Computed properties of Ni7Zn (Fm-3m)

The starting structure is a calculated one from the Alexandria database (agm002348994).

How was it computed?
The geometry is from PBEsol (VASP, 450 eV cutoff) under symmetry constraints. Values from the machine-learned potential MACE-MPA-0 and r2SCAN (VASP) follow a separate relaxation.

Computing times, on virtual CPUs of a shared Intel Xeon server
Method | k-points | One run
PBEsol (VASP) | 9×9×9 | not given
r2SCAN (VASP) | 9×9×9 | not given
TM (VASP) | 9×9×9 | not given
MACE-MPA-0 | n/a | under 1 s on 1 CPU
PBEsol+DMFT (w2dynamics) | 16×16×16 | 15 min on 8 CPUs
One run is the wall time to compute the 8-atom cell from scratch, at fixed geometry with those k-points, plus any analysis of its bands, orbitals and charges, which differs between methods. DMFT's k-points and times are for primitive cells, which can have fewer atoms, and one run covers its bands and all the iterations of its loop.

The density of states is a broadened average over interpolated bands, and can be 20% or more from the value at the Fermi level itself. Bulk Ni7Zn was computed with parallel spins. At its relaxed geometry under PBEsol, the lower of two antiparallel starts ends about 20 meV per magnetic atom higher, and no other order was tried.

Where are the atoms?
The crystal is cubic (Fm-3m). Its primitive cell in extended XYZ format, in Å:
8
Lattice="0 3.487 3.487 3.487 0 3.487 3.487 3.487 0" pbc="T T T"
Ni 0 0 0
Ni 0 1.744 1.744
Ni 1.744 3.487 1.744
Ni 3.487 1.744 1.744
Ni 1.744 0 1.744
Ni 1.744 1.744 3.487
Ni 1.744 1.744 0
Zn 3.487 3.487 3.487

What is known of its stability?
At 0 K, MACE-MPA-0 finds no imaginary vibration in a supercell of 64 atoms.

What does the calculation predict?
Property | Method and value
Formation energy (eV/atom) | PBEsol gives −0.068, MACE-MPA-0 gives −0.053
Spin moment per atom (μB) | PBEsol gives 0.38, r2SCAN gives 0.53
Volume per atom (Å³) | PBEsol gives 10.60, MACE-MPA-0 gives 11.15
Bulk modulus (GPa) | PBEsol gives 215, MACE-MPA-0 gives 189
Density of states at E_F (states/eV per atom) | PBEsol gives 1.26, r2SCAN gives 0.99
Shear modulus (GPa) | PBEsol gives 96, MACE-MPA-0 gives 82

It has no band gap in PBEsol, and the states at the Fermi level are mainly Ni d. With 12×12×12 k-points in place of 9×9×9, PBEsol gives a spin moment per atom of 0.42 μB. Dynamical mean-field theory (PBEsol+DMFT in w2dynamics; U = 8.5 eV and J = 0.93 eV on Ni d) describes the paramagnet at 600 K. Such results depend on U and J. The paramagnet is a Fermi liquid. It has a mass enhancement of 2.1 and no large unscreened d moment.